Relaxed structures: Ge4Si

Films of Ge4Si were cut with (001) or (101) faces. Hydrogen caps every broken bond. Indices refer to the conventional cell of the ordered crystal (I41/amd). On the cubic axes of the simpler crystal in which Si and Ge aren't told apart, (001) is of the type {100} and (101) is of the type {551}. The in-plane lattice was held at the bulk's, and all atoms relaxed.

Ge4Si (I41/amd), relaxed in HSE06:
{"group": "I4_1/amd", "origin": 2, "cell": {"a": 3.985, "c": 28.089}, "sites": [["Ge", "8e", 0, 0.25, 0.0763], ["Ge", "8e", 0, 0.25, 0.2754], ["Si", "4a", 0, 0.25, 0.875]]}

The (001) surface of Ge4Si (I41/amd), 14.0 Å film, hydrogen-capped, relaxed in HSE06:
14
Lattice="3.9852 0 0 0 3.9852 0 0 0 27.3892" pbc="T T F"
H 0 0.8 6.487
H 0 3.185 6.487
Ge 0 1.993 7.428
Ge 1.993 1.993 8.826
Si 1.993 0 10.188
Ge 0 0 11.552
Ge 0 1.993 12.983
Ge 1.993 1.993 14.406
Ge 1.993 0 15.837
Si 0 0 17.201
Ge 0 1.993 18.564
Ge 1.993 1.993 19.961
H 1.993 0.8 20.902
H 1.993 3.185 20.902

The (001) surface of Ge4Si (I41/amd), 14.0 Å film, hydrogen-capped, relaxed in PBEsol:
14
Lattice="3.98 0 0 0 3.98 0 0 0 27.3892" pbc="T T F"
H 0 0.773 6.517
H 0 3.207 6.517
Ge 0 1.99 7.453
Ge 1.99 1.99 8.846
Si 1.99 0 10.202
Ge 0 0 11.56
Ge 0 1.99 12.985
Ge 1.99 1.99 14.404
Ge 1.99 0 15.83
Si 0 0 17.188
Ge 0 1.99 18.544
Ge 1.99 1.99 19.937
H 1.99 0.773 20.872
H 1.99 3.207 20.872

The (001) surface of Ge4Si (I41/amd), 14.0 Å film, hydrogen-capped, relaxed in r2SCAN:
14
Lattice="3.98 0 0 0 3.98 0 0 0 27.3892" pbc="T T F"
H 0 0.798 6.507
H 0 3.182 6.507
Ge 0 1.99 7.444
Ge 1.99 1.99 8.836
Si 1.99 0 10.196
Ge 0 0 11.557
Ge 0 1.99 12.985
Ge 1.99 1.99 14.404
Ge 1.99 0 15.832
Si 0 0 17.194
Ge 0 1.99 18.554
Ge 1.99 1.99 19.945
H 1.99 0.798 20.882
H 1.99 3.182 20.882

The (101) surface of Ge4Si (I41/amd), 11.8 Å film, hydrogen-capped, relaxed in HSE06:
40
Lattice="3.9852 0 0 -1.9926 14.1866 0 0 0 26.9851" pbc="T T F"
H 1.993 4.639 6.526
H 0 7.721 7.077
H 1.993 10.188 7.307
H 0 13.3 7.815
Ge 1.993 5.341 7.899
H 0 1.549 8.082
Si 0 6.658 8.127
Ge 1.993 10.859 8.695
Ge 0 12.232 8.928
Ge 0 2.231 9.467
Ge 1.993 3.626 9.642
Ge 0 7.737 10.265
Ge 1.993 9.153 10.439
Si 0 13.344 11.047
Ge 0 0.512 11.215
Ge 1.993 4.75 11.82
Si 0 6.1 12.023
Ge 1.993 10.292 12.607
Ge 0 11.71 12.813
Ge 0 1.648 13.389
Ge 1.993 3.056 13.596
Ge 0 7.181 14.172
Ge 1.993 8.598 14.378
Si 0 12.79 14.962
Ge 1.993 14.141 15.165
Ge 1.993 4.192 15.77
Si 0 5.547 15.938
Ge 1.993 9.738 16.546
Ge 0 11.154 16.72
Ge 0 1.078 17.344
Ge 1.993 2.474 17.518
Ge 0 6.659 18.057
Ge 1.993 8.032 18.29
H 1.993 3.155 18.903
Si 0 12.233 18.858
Ge 1.993 13.55 19.086
H 0 5.59 19.17
H 1.993 8.703 19.678
H 0 11.169 19.908
H 0 0.065 20.459

The (101) surface of Ge4Si (I41/amd), 11.8 Å film, hydrogen-capped, relaxed in PBEsol:
40
Lattice="3.98 0 0 -1.99 14.1375 0 0 0 26.9851" pbc="T T F"
H 1.99 4.624 6.533
H 0 7.718 7.087
H 1.99 10.144 7.31
H 0 13.27 7.823
Ge 1.99 5.329 7.915
H 0 1.534 8.081
Si 0 6.641 8.142
Ge 1.99 10.823 8.705
Ge 0 12.192 8.94
Ge 0 2.223 9.474
Ge 1.99 3.614 9.649
Ge 0 7.713 10.277
Ge 1.99 9.124 10.448
Si 0 13.299 11.054
Ge 0 0.51 11.219
Ge 1.99 4.733 11.822
Si 0 6.077 12.026
Ge 1.99 10.259 12.611
Ge 0 11.671 12.816
Ge 0 1.643 13.389
Ge 1.99 3.044 13.596
Ge 0 7.154 14.169
Ge 1.99 8.566 14.374
Si 0 12.748 14.959
Ge 1.99 14.092 15.163
Ge 1.99 4.178 15.766
Si 0 5.527 15.932
Ge 1.99 9.701 16.537
Ge 0 11.112 16.708
Ge 0 1.074 17.336
Ge 1.99 2.465 17.511
Ge 0 6.634 18.046
Ge 1.99 8.003 18.28
Si 0 12.184 18.843
H 1.99 3.154 18.904
Ge 1.99 13.496 19.07
H 0 5.555 19.162
H 1.99 8.681 19.675
H 0 11.107 19.898
H 0 0.064 20.452

The (101) surface of Ge4Si (I41/amd), 11.8 Å film, hydrogen-capped, relaxed in r2SCAN:
40
Lattice="3.98 0 0 -1.99 14.1615 0 0 0 26.9851" pbc="T T F"
H 1.99 4.63 6.546
H 0 7.711 7.088
H 1.99 10.169 7.321
H 0 13.27 7.824
Ge 1.99 5.333 7.915
H 0 1.552 8.092
Si 0 6.648 8.138
Ge 1.99 10.838 8.705
Ge 0 12.208 8.937
Ge 0 2.229 9.475
Ge 1.99 3.62 9.651
Ge 0 7.725 10.273
Ge 1.99 9.137 10.446
Si 0 13.321 11.05
Ge 0 0.511 11.217
Ge 1.99 4.741 11.825
Si 0 6.09 12.027
Ge 1.99 10.274 12.609
Ge 0 11.689 12.813
Ge 0 1.646 13.388
Ge 1.99 3.049 13.597
Ge 0 7.169 14.172
Ge 1.99 8.583 14.376
Si 0 12.768 14.959
Ge 1.99 14.116 15.16
Ge 1.99 4.185 15.768
Si 0 5.536 15.935
Ge 1.99 9.721 16.539
Ge 0 11.133 16.712
Ge 0 1.076 17.334
Ge 1.99 2.467 17.51
Ge 0 6.649 18.048
Ge 1.99 8.019 18.28
Si 0 12.209 18.847
H 1.99 3.144 18.893
Ge 1.99 13.524 19.07
H 0 5.587 19.161
H 1.99 8.688 19.664
H 0 11.147 19.897
H 0 0.066 20.439
